Relaxed structures: Ca2Zn2In

In Ca2Zn2In, one In atom in 6 was replaced by Ag or Sn. All runs used one cell of 30 atoms, in which the atoms and the lattice relaxed.

Ca2Zn2In (P4/mbm), relaxed in r2SCAN:
{"group": "P4/mbm", "cell": {"a": 7.66, "c": 4.142}, "sites": [["Ca", "4g", 0.18, 0.68, 0], ["In", "2b", 0, 0, 0.5], ["Zn", "4h", 0.1159, 0.3841, 0.5]]}

Ca2Zn2In (P4/mbm), relaxed in PBEsol:
{"group": "P4/mbm", "cell": {"a": 7.602, "c": 4.067}, "sites": [["Ca", "4g", 0.1791, 0.6791, 0], ["In", "2b", 0, 0, 0.5], ["Zn", "4h", 0.117, 0.383, 0.5]]}

Ag substituting for In in Ca2Zn2In (P4/mbm), 1 in 6, relaxed in r2SCAN:
{"group": "P4/m", "cell": {"a": 7.617, "c": 12.486}, "sites": [["Ag", "1a", 0, 0, 0], ["Ca", "4k", 0.1814, 0.6786, 0.5], ["Ca", "8l", 0.1791, 0.6821, 0.1651], ["In", "1c", 0.5, 0.5, 0], ["In", "2g", 0, 0, 0.3406], ["In", "2h", 0.5, 0.5, 0.3296], ["Zn", "4j", 0.1119, 0.3782, 0], ["Zn", "8l", 0.1159, 0.3838, 0.3323]]}

Ag substituting for In in Ca2Zn2In (P4/mbm), 1 in 6, relaxed in PBEsol:
{"group": "P4/m", "cell": {"a": 7.548, "c": 12.302}, "sites": [["Ag", "1a", 0, 0, 0], ["Ca", "4k", 0.1807, 0.6774, 0.5], ["Ca", "8l", 0.1775, 0.6819, 0.1654], ["In", "1c", 0.5, 0.5, 0], ["In", "2g", 0, 0, 0.3419], ["In", "2h", 0.5, 0.5, 0.3293], ["Zn", "4j", 0.1137, 0.3771, 0], ["Zn", "8l", 0.1173, 0.3826, 0.3326]]}

Sn substituting for In in Ca2Zn2In (P4/mbm), 1 in 6, relaxed in r2SCAN:
{"group": "P4/m", "cell": {"a": 7.592, "c": 12.642}, "sites": [["Ca", "4k", 0.1819, 0.6773, 0.5], ["Ca", "8l", 0.1761, 0.6843, 0.1681], ["In", "1c", 0.5, 0.5, 0], ["In", "2g", 0, 0, 0.3502], ["In", "2h", 0.5, 0.5, 0.3299], ["Sn", "1a", 0, 0, 0], ["Zn", "4j", 0.1205, 0.3885, 0], ["Zn", "8l", 0.1175, 0.3847, 0.3337]]}

Sn substituting for In in Ca2Zn2In (P4/mbm), 1 in 6, relaxed in PBEsol:
{"group": "P4/m", "cell": {"a": 7.547, "c": 12.377}, "sites": [["Ca", "4k", 0.1805, 0.6767, 0.5], ["Ca", "8l", 0.1754, 0.683, 0.1682], ["In", "1c", 0.5, 0.5, 0], ["In", "2g", 0, 0, 0.3478], ["In", "2h", 0.5, 0.5, 0.3302], ["Sn", "1a", 0, 0, 0], ["Zn", "4j", 0.1213, 0.3871, 0], ["Zn", "8l", 0.1187, 0.3836, 0.334]]}
